Sc3In3GaN7 (R3m)

The starting structure is that of ScN (Fm-3m), with 3/7 of the Sc replaced by In and 1/7 of the Sc replaced by Ga in one ordered arrangement.

We optimised the atoms and lattice with plane-wave PBEsol in VASP, keeping the symmetry. We then ran SCAN (VASP) on the result. For comparison we relaxed it with the machine-learned potential PET-OMAD-S.

Computing times, on virtual CPUs of a shared server
Method | k-points | Work | Runs | Total CPU time
PBEsol (VASP) | 8×8×8 | 5 cells of 14 atoms, relaxed | 37 | 3.5 h
PET-OMAD-S | n/a | 5 cells of 14 atoms, relaxed, some with phonons and elastic constants | 144 | 1.6 min
This crystal was computed as one of a series. A total includes any relaxation, mostly from another method's geometry, and further runs for band edges, spin states, other properties or references, whose cells and meshes can differ.

{"space_group": "R3m (No. 160, hexagonal axes)", "abc_angstrom": [3.2, 3.2, 54.633], "angles": [90, 90, 120], "sites": [["N", "3a", 0, 0, 0.641], ["N", "3a", 0, 0, 0.9319], ["N", "3a", 0, 0, 0.2147], ["N", "3a", 0, 0, 0.4979], ["N", "3a", 0, 0, 0.785], ["N", "3a", 0, 0, 0.0713], ["N", "3a", 0, 0, 0.3583], ["Sc", "3a", 0, 0, 0.1419], ["Sc", "3a", 0, 0, 0.4281], ["Sc", "3a", 0, 0, 0.7143], ["Ga", "3a", 0, 0, 0.2864], ["In", "3a", 0, 0, 0.9998], ["In", "3a", 0, 0, 0.573], ["In", "3a", 0, 0, 0.8564]]}

At 0 K, PET-OMAD-S finds no imaginary vibration in a supercell of 56 atoms.

Band gap (eV): PBEsol gives 0.55, SCAN gives 1.03
Formation energy (eV/atom): PBEsol gives −0.832, PET-OMAD-S gives −0.827
Volume per atom (Å³): PBEsol gives 11.53, PET-OMAD-S gives 11.51
Bulk modulus (GPa): PET-OMAD-S gives 190

In PBEsol the gap is indirect; the valence edge is mainly N p; the conduction edge is mainly Sc d. Local-orbital PBEsol in the program SIESTA disagrees on the formation energy, giving −1.057 eV/atom.